Relaxed structures: ZrMoSi

Films of ZrMoSi with (001) faces were cut to different thicknesses. Each has the bulk's composition, and bare surfaces. The in-plane lattice was held at the bulk's, and all atoms relaxed.

The (001) surface of ZrMoSi (Pnma), 4.1 Å film, relaxed in r2SCAN:
6
Lattice="6.9876 0 0 0 3.5219 0 0 0 15.7362" pbc="T T F"
Zr 3.144 2.641 6.615
Si 5.256 0.88 6.716
Mo 0.933 0.88 7.445
Mo 6.055 2.641 8.292
Si 1.732 2.641 9.02
Zr 3.844 0.88 9.121

The (001) surface of ZrMoSi (Pnma), 4.1 Å film, relaxed in PBEsol:
6
Lattice="6.9425 0 0 0 3.4908 0 0 0 15.7362" pbc="T T F"
Zr 3.103 2.618 6.643
Si 5.231 0.873 6.689
Mo 0.926 0.873 7.449
Mo 6.016 2.618 8.287
Si 1.712 2.618 9.047
Zr 3.839 0.873 9.093

The (001) surface of ZrMoSi (Pnma), 8.2 Å film, relaxed in r2SCAN:
12
Lattice="6.9876 0 0 0 3.5219 0 0 0 19.822" pbc="T T F"
Zr 3.12 2.641 6.621
Si 5.252 0.88 6.742
Mo 0.945 0.88 7.414
Mo 6.104 2.641 8.32
Si 1.737 2.641 9.006
Zr 3.804 0.88 9.266
Zr 0.31 0.88 10.556
Si 5.231 2.641 10.816
Mo 2.61 2.641 11.502
Mo 4.439 0.88 12.408
Si 1.758 0.88 13.08
Zr 6.614 2.641 13.201

The (001) surface of ZrMoSi (Pnma), 8.2 Å film, relaxed in PBEsol:
12
Lattice="6.9425 0 0 0 3.4908 0 0 0 19.822" pbc="T T F"
Si 5.213 0.873 6.739
Zr 3.088 2.618 6.653
Mo 0.939 0.873 7.428
Mo 6.077 2.618 8.327
Si 1.73 2.618 9.027
Zr 3.78 0.873 9.26
Zr 0.309 0.873 10.562
Si 5.202 2.618 10.795
Mo 2.606 2.618 11.495
Mo 4.41 0.873 12.394
Si 1.742 0.873 13.083
Zr 6.559 2.618 13.169

The (001) surface of ZrMoSi (Pnma), 12.3 Å film, relaxed in r2SCAN:
18
Lattice="6.9876 0 0 0 3.5219 0 0 0 23.9079" pbc="T T F"
Zr 3.084 2.641 6.598
Si 5.219 0.88 6.732
Mo 0.893 0.88 7.402
Mo 6.064 2.641 8.321
Si 1.698 2.641 8.975
Zr 3.757 0.88 9.229
Zr 0.304 0.88 10.559
Si 5.182 2.641 10.814
Mo 2.571 2.641 11.456
Mo 4.416 0.88 12.452
Si 1.806 0.88 13.094
Zr 6.684 2.641 13.349
Zr 3.23 2.641 14.679
Si 5.289 0.88 14.933
Mo 0.923 0.88 15.587
Mo 6.095 2.641 16.506
Si 1.769 2.641 17.175
Zr 3.904 0.88 17.31

The (001) surface of ZrMoSi (Pnma), 12.3 Å film, relaxed in PBEsol:
18
Lattice="6.9425 0 0 0 3.4908 0 0 0 23.9079" pbc="T T F"
Zr 3.049 2.618 6.64
Si 5.177 0.873 6.741
Mo 0.882 0.873 7.429
Mo 6.031 2.618 8.34
Si 1.687 2.618 9.007
Zr 3.734 0.873 9.242
Zr 0.297 0.873 10.576
Si 5.152 2.618 10.815
Mo 2.56 2.618 11.457
Mo 4.383 0.873 12.451
Si 1.79 0.873 13.093
Zr 6.646 2.618 13.331
Zr 3.208 2.618 14.666
Si 5.255 0.873 14.901
Mo 0.912 0.873 15.568
Mo 6.061 2.618 16.479
Si 1.766 2.618 17.167
Zr 3.893 0.873 17.268

The (001) surface of ZrMoSi (Pnma), 16.3 Å film, relaxed in r2SCAN:
24
Lattice="6.9876 0 0 0 3.5219 0 0 0 27.9938" pbc="T T F"
Zr 3.11 2.641 6.584
Si 5.244 0.88 6.716
Mo 0.919 0.88 7.391
Mo 6.088 2.641 8.308
Si 1.723 2.641 8.965
Zr 3.786 0.88 9.217
Zr 0.319 0.88 10.544
Si 5.203 2.641 10.802
Mo 2.597 2.641 11.449
Mo 4.426 0.88 12.442
Si 1.811 0.88 13.067
Zr 6.702 2.641 13.318
Zr 3.208 2.641 14.676
Si 5.305 0.88 14.927
Mo 0.932 0.88 15.552
Mo 6.091 2.641 16.545
Si 1.709 2.641 17.192
Zr 3.812 0.88 17.45
Zr 0.292 0.88 18.777
Si 5.216 2.641 19.029
Mo 2.594 2.641 19.686
Mo 4.412 0.88 20.603
Si 1.75 0.88 21.278
Zr 6.603 2.641 21.41

The (001) surface of ZrMoSi (Pnma), 16.3 Å film, relaxed in PBEsol:
24
Lattice="6.9425 0 0 0 3.4908 0 0 0 27.9938" pbc="T T F"
Zr 3.077 2.618 6.639
Si 5.203 0.873 6.739
Mo 0.91 0.873 7.431
Mo 6.056 2.618 8.34
Si 1.715 2.618 9.009
Zr 3.765 0.873 9.242
Zr 0.315 0.873 10.572
Si 5.175 2.618 10.815
Mo 2.587 2.618 11.462
Mo 4.396 0.873 12.454
Si 1.797 0.873 13.078
Zr 6.659 2.618 13.318
Zr 3.188 2.618 14.676
Si 5.268 0.873 14.916
Mo 0.925 0.873 15.539
Mo 6.058 2.618 16.532
Si 1.704 2.618 17.179
Zr 3.786 0.873 17.422
Zr 0.294 0.873 18.752
Si 5.186 2.618 18.985
Mo 2.585 2.618 19.653
Mo 4.381 0.873 20.563
Si 1.732 0.873 21.255
Zr 6.548 2.618 21.354
